Relaxed structures: Sc4Ir2Pt

Films of Sc4Ir2Pt with (10-11) faces were cut to different thicknesses. Each has the bulk's composition, and bare surfaces. Indices refer to the conventional cell of the ordered crystal (R-3m). The in-plane lattice was held at the bulk's, and all atoms relaxed.

Sc4Ir2Pt (R-3m), relaxed in PBEsol (Quantum ESPRESSO):
{"group": "R-3m", "cell": {"a": 4.505, "c": 21.936}, "sites": [["Ir", "6c", 0, 0, 0.2518], ["Pt", "3a", 0, 0, 0], ["Sc", "6c", 0, 0, 0.1282], ["Sc", "6c", 0, 0, 0.3796]]}

The (10-11) surface of Sc4Ir2Pt (R-3m), 3.8 Å film, relaxed in r2SCAN (VASP):
7
Lattice="4.5438 0 0 -2.2719 7.5117 0 0 0 15.9192" pbc="T T F"
Sc 0 0.549 6.408
Sc 2.272 3.642 7.167
Ir 0 2.692 7.838
Pt 2.272 0.691 7.96
Ir 2.272 6.202 8.081
Sc 0 5.252 8.753
Sc 0 0.833 9.511

The (10-11) surface of Sc4Ir2Pt (R-3m), 3.8 Å film, relaxed in PBEsol (Quantum ESPRESSO):
7
Lattice="4.5046 0 0 -2.2523 7.4269 0 0 0 15.9192" pbc="T T F"
Sc 0 0.567 6.411
Sc 2.252 3.608 7.16
Ir 0 2.659 7.86
Pt 2.252 0.683 7.96
Ir 2.252 6.135 8.059
Sc 0 5.185 8.759
Sc 0 0.799 9.509

The (10-11) surface of Sc4Ir2Pt (R-3m), 7.7 Å film, relaxed in r2SCAN (VASP):
14
Lattice="4.5438 0 0 -2.2719 7.5117 0 0 0 19.7642" pbc="T T F"
Sc 0 1.155 6.519
Ir 2.272 6.159 7.293
Sc 2.272 3.522 7.468
Pt 2.272 0.756 7.849
Sc 0 5.487 8.455
Ir 0 2.681 8.744
Sc 2.272 7.438 9.495
Sc 2.272 2.147 10.269
Ir 0 6.904 11.021
Sc 0 4.098 11.309
Pt 0 1.317 11.916
Sc 2.272 6.063 12.296
Ir 2.272 3.426 12.472
Sc 2.272 0.918 13.245

The (10-11) surface of Sc4Ir2Pt (R-3m), 7.7 Å film, relaxed in PBEsol (Quantum ESPRESSO):
14
Lattice="4.5046 0 0 -2.2523 7.4269 0 0 0 19.7642" pbc="T T F"
Sc 0 1.135 6.536
Ir 2.252 6.096 7.323
Sc 2.252 3.479 7.469
Pt 2.252 0.732 7.871
Sc 0 5.414 8.475
Ir 0 2.635 8.744
Sc 2.252 7.348 9.508
Sc 2.252 2.128 10.256
Ir 0 6.842 11.02
Sc 0 4.063 11.29
Pt 0 1.318 11.894
Sc 2.252 5.998 12.295
Ir 2.252 3.381 12.441
Sc 2.252 0.915 13.228

The (10-11) surface of Sc4Ir2Pt (R-3m), 11.5 Å film, relaxed in r2SCAN (VASP):
21
Lattice="4.5438 0 0 -2.2719 7.5117 0 0 0 23.6092" pbc="T T F"
Sc 0 1.154 6.537
Ir 2.272 6.114 7.223
Sc 2.272 3.498 7.503
Pt 2.272 0.761 7.877
Sc 0 5.473 8.367
Ir 0 2.668 8.787
Sc 2.272 7.367 9.454
Sc 2.272 2.108 10.315
Ir 0 6.867 10.886
Sc 0 4.177 11.241
Pt 0 1.382 11.805
Sc 2.272 6.099 12.369
Ir 2.272 3.409 12.724
Sc 2.272 0.656 13.295
Sc 0 2.909 14.155
Ir 0 0.097 14.822
Sc 2.272 4.803 15.242
Pt 2.272 2.004 15.733
Sc 0 6.778 16.106
Ir 0 4.162 16.387
Sc 0 1.61 17.072

The (10-11) surface of Sc4Ir2Pt (R-3m), 11.5 Å film, relaxed in PBEsol (Quantum ESPRESSO):
21
Lattice="4.5046 0 0 -2.2523 7.4269 0 0 0 23.6092" pbc="T T F"
Sc 0 1.126 6.568
Ir 2.252 6.045 7.268
Sc 2.252 3.445 7.519
Pt 2.252 0.728 7.914
Sc 0 5.389 8.402
Ir 0 2.612 8.806
Sc 2.252 7.275 9.476
Sc 2.252 2.087 10.317
Ir 0 6.797 10.898
Sc 0 4.128 11.245
Pt 0 1.367 11.805
Sc 2.252 6.032 12.365
Ir 2.252 3.363 12.711
Sc 2.252 0.646 13.292
Sc 0 2.885 14.134
Ir 0 0.121 14.803
Sc 2.252 4.771 15.207
Pt 2.252 2.005 15.695
Sc 0 6.715 16.09
Ir 0 4.115 16.341
Sc 0 1.607 17.041
